Monoclinic Ba3CaPd2O6 from first principles

Ba3CaPd2O6 was modelled from Sr2PdO3 (Immm) by replacing Sr by Ba, then replacing 25% of the Ba by Ca in an ordered pattern.

Method
r2SCAN: meta-GGA DFT (VASP), gave the structure
HSE06: hybrid DFT (VASP), at the r2SCAN geometry
PBEsol: plane-wave DFT (VASP), relaxed for itself
MACE-MPA-0: machine-learned potential, relaxed for itself

Computing times, on virtual CPUs of a shared Intel Xeon server
Method | k-points | One run
r2SCAN (VASP) | 6×6×6 | 4.1 min on 6 CPUs
PBEsol (VASP) | 6×6×6 | 3.2 min on 4 CPUs
revTPSS (VASP) | 6×6×6 | 7.8 min on 4 CPUs
HSE06 (VASP) | 4×3×4 | 17 min on 16 CPUs
MACE-MPA-0 | n/a | under 1 s on 1 CPU
One run is the wall time to compute the 12-atom cell from scratch, at fixed geometry with those k-points, plus any analysis of its bands, orbitals and charges, which differs between methods.

Structure
The crystal is monoclinic (C2). Its primitive cell in POSCAR format:
Ba3CaPd2O6
1.0
3.7617 4.0309 0
3.7608 -4.0301 0
-1.8808 -2.0154 -6.5304
O Ca Ba Pd
6 1 3 2
Direct
0.1676 0 0.3352
0.6556 0.5 0.3113
0.3416 0.5 0.6831
0.8492 0 0.6985
0.2745 0.7868 0.9758
0.7012 0.2132 0.9758
0.356 0 0.7121
0.8552 0.5 0.7104
0.1467 0.5 0.2935
0.6498 0 0.2997
0.0039 0 0.0078
0.4985 0.5 0.9969

Ca has 7 O at 2.35 to 2.76 Å.

Properties
Property | Method and value
Band gap (eV) | r2SCAN gives 0.74, HSE06 gives 2.13, PBEsol gives 0.46
Formation energy (eV/atom) | r2SCAN gives −2.243, PBEsol gives −2.105, MACE-MPA-0 gives −2.071
Volume per atom (Å³) | r2SCAN gives 16.50, PBEsol gives 16.03, MACE-MPA-0 gives 17.09
Harmonic-mean electron mass (m_e) | r2SCAN gives 0.680, PBEsol gives 0.824

In r2SCAN the gap is direct in this ordered cell; the valence edge is mainly Pd d and O p; the conduction edge is mainly Pd d.

Stability
At 0 K, MACE-MPA-0 finds it unstable, with imaginary vibration at the zone centre (down to 109i cm⁻¹). Its r2SCAN energy of mixing from Ba2PdO3 and Ca2PdO3 in the Immm structure is +30 meV/atom.